Relaxed structures: Pt3In

In Pt3In, every Pt atom was replaced by Pd, Ir or Au. Each began in the structure of Pt3In, and the atoms and the lattice relaxed within its symmetry.

Pt3In (Pm-3m), relaxed in optB86b-vdW (VASP):
{"group": "Pm-3m", "cell": {"a": 4.025}, "sites": [["In", "1b", 0.5, 0.5, 0.5], ["Pt", "3d", 0, 0, 0.5]]}

Pt3In (Pm-3m), relaxed in sX-LDA (VASP):
{"group": "Pm-3m", "cell": {"a": 3.972}, "sites": [["In", "1b", 0.5, 0.5, 0.5], ["Pt", "3d", 0, 0, 0.5]]}

Pd3In (Pm-3m), relaxed in SG4 (VASP):
{"group": "Pm-3m", "cell": {"a": 3.97}, "sites": [["In", "1b", 0.5, 0.5, 0.5], ["Pd", "3d", 0, 0, 0.5]]}

Pd3In (Pm-3m), relaxed in optB86b-vdW (VASP):
{"group": "Pm-3m", "cell": {"a": 4.002}, "sites": [["In", "1b", 0.5, 0.5, 0.5], ["Pd", "3d", 0, 0, 0.5]]}

Pd3In (Pm-3m), relaxed in sX-LDA (VASP):
{"group": "Pm-3m", "cell": {"a": 3.951}, "sites": [["In", "1b", 0.5, 0.5, 0.5], ["Pd", "3d", 0, 0, 0.5]]}

Ir3In (Pm-3m), relaxed in r2SCAN (our DFT code):
{"group": "Pm-3m", "cell": {"a": 3.953}, "sites": [["In", "1b", 0.5, 0.5, 0.5], ["Ir", "3d", 0, 0, 0.5]]}

Ir3In (Pm-3m), relaxed in SG4 (VASP):
{"group": "Pm-3m", "cell": {"a": 3.936}, "sites": [["In", "1b", 0.5, 0.5, 0.5], ["Ir", "3d", 0, 0, 0.5]]}

Ir3In (Pm-3m), relaxed in optB86b-vdW (VASP):
{"group": "Pm-3m", "cell": {"a": 3.967}, "sites": [["In", "1b", 0.5, 0.5, 0.5], ["Ir", "3d", 0, 0, 0.5]]}

Ir3In (Pm-3m), relaxed in HSE06 (our DFT code):
{"group": "Pm-3m", "cell": {"a": 3.939}, "sites": [["In", "1b", 0.5, 0.5, 0.5], ["Ir", "3d", 0, 0, 0.5]]}

Ir3In (Pm-3m), relaxed in sX-LDA (VASP):
{"group": "Pm-3m", "cell": {"a": 3.891}, "sites": [["In", "1b", 0.5, 0.5, 0.5], ["Ir", "3d", 0, 0, 0.5]]}

Ir3In (Pm-3m), relaxed in LDA (SIESTA):
{"group": "Pm-3m", "cell": {"a": 3.92}, "sites": [["In", "1b", 0.5, 0.5, 0.5], ["Ir", "3d", 0, 0, 0.5]]}

Au3In (Pm-3m), relaxed in optB86b-vdW (VASP):
{"group": "Pm-3m", "cell": {"a": 4.195}, "sites": [["Au", "3d", 0, 0, 0.5], ["In", "1b", 0.5, 0.5, 0.5]]}

Au3In (Pm-3m), relaxed in sX-LDA (VASP):
{"group": "Pm-3m", "cell": {"a": 4.178}, "sites": [["Au", "3d", 0, 0, 0.5], ["In", "1b", 0.5, 0.5, 0.5]]}

Ir3In (Pm-3m), held on the lattice of Pt3In, relaxed in r2SCAN (our DFT code):
{"group": "Pm-3m", "cell": {"a": 4.014}, "sites": [["In", "1b", 0.5, 0.5, 0.5], ["Ir", "3d", 0, 0, 0.5]]}

Ir3In (Pm-3m), held on the lattice of Pt3In, relaxed in PBEsol (our DFT code):
{"group": "Pm-3m", "cell": {"a": 3.993}, "sites": [["In", "1b", 0.5, 0.5, 0.5], ["Ir", "3d", 0, 0, 0.5]]}

Ir3In (Pm-3m), held on the lattice of Pt3In, relaxed in SG4 (VASP):
{"group": "Pm-3m", "cell": {"a": 3.989}, "sites": [["In", "1b", 0.5, 0.5, 0.5], ["Ir", "3d", 0, 0, 0.5]]}

Ir3In (Pm-3m), held on the lattice of Pt3In, relaxed in optB86b-vdW (VASP):
{"group": "Pm-3m", "cell": {"a": 4.025}, "sites": [["In", "1b", 0.5, 0.5, 0.5], ["Ir", "3d", 0, 0, 0.5]]}

Ir3In (Pm-3m), held on the lattice of Pt3In, relaxed in HSE06 (our DFT code):
{"group": "Pm-3m", "cell": {"a": 4.005}, "sites": [["In", "1b", 0.5, 0.5, 0.5], ["Ir", "3d", 0, 0, 0.5]]}

Ir3In (Pm-3m), held on the lattice of Pt3In, relaxed in sX-LDA (VASP):
{"group": "Pm-3m", "cell": {"a": 3.972}, "sites": [["In", "1b", 0.5, 0.5, 0.5], ["Ir", "3d", 0, 0, 0.5]]}

Ir3In (Pm-3m), held on the lattice of Pt3In, relaxed in LDA (SIESTA):
{"group": "Pm-3m", "cell": {"a": 3.973}, "sites": [["In", "1b", 0.5, 0.5, 0.5], ["Ir", "3d", 0, 0, 0.5]]}
